Relaxed structures: MnPtTe2

Biaxial strain was applied to MnPtTe2 in the (001) plane. Positive strain is tensile. Indices refer to the conventional cell of the ordered crystal (Imm2). On the hexagonal axes of the simpler crystal in which Mn and Pt aren't told apart, (001) is of the type {10-10}. The atoms and the rest of the lattice relaxed, so that the only stress is the imposed one.

MnPtTe2 (Imm2), +1.2% biaxial strain in the (001) plane, spin-polarized, relaxed in PBEsol (Quantum ESPRESSO):
{"group": "Imm2", "cell": {"a": 4.159, "b": 11.095, "c": 7.4}, "sites": [["Mn", "4d", 0, 0.1262, 0.0017], ["Pt", "4d", 0, 0.3717, 0.0021], ["Te", "2a", 0, 0, 0.6709], ["Te", "2b", 0, 0.5, 0.6624], ["Te", "4d", 0, 0.2508, 0.3295]]}

MnPtTe2 (Imm2), +2.4% biaxial strain in the (001) plane, spin-polarized, relaxed in PBEsol (Quantum ESPRESSO):
{"group": "Imm2", "cell": {"a": 4.209, "b": 11.226, "c": 7.301}, "sites": [["Mn", "4d", 0, 0.3736, 0.0024], ["Pt", "4d", 0, 0.1284, 0.0011], ["Te", "2a", 0, 0, 0.6627], ["Te", "2b", 0, 0.5, 0.6685], ["Te", "4d", 0, 0.2486, 0.3309]]}

MnPtTe2 (Imm2), +3.6% biaxial strain in the (001) plane, spin-polarized, relaxed in PBEsol (Quantum ESPRESSO):
{"group": "Imm2", "cell": {"a": 4.258, "b": 11.358, "c": 7.201}, "sites": [["Mn", "4d", 0, 0.3735, 0.0031], ["Pt", "4d", 0, 0.1287, 0.0001], ["Te", "2a", 0, 0, 0.6631], ["Te", "2b", 0, 0.5, 0.6659], ["Te", "4d", 0, 0.248, 0.3323]]}

MnPtTe2 (Imm2), +3.6% biaxial strain in the (001) plane, other dimensions held, spin-polarized, relaxed in PBEsol (Quantum ESPRESSO):
{"group": "Imm2", "cell": {"a": 4.258, "b": 11.358, "c": 7.502}, "sites": [["Mn", "4d", 0, 0.3713, 0.0025], ["Pt", "4d", 0, 0.1291, 0.0035], ["Te", "2a", 0, 0, 0.6652], ["Te", "2b", 0, 0.5, 0.6631], ["Te", "4d", 0, 0.2493, 0.3299]]}
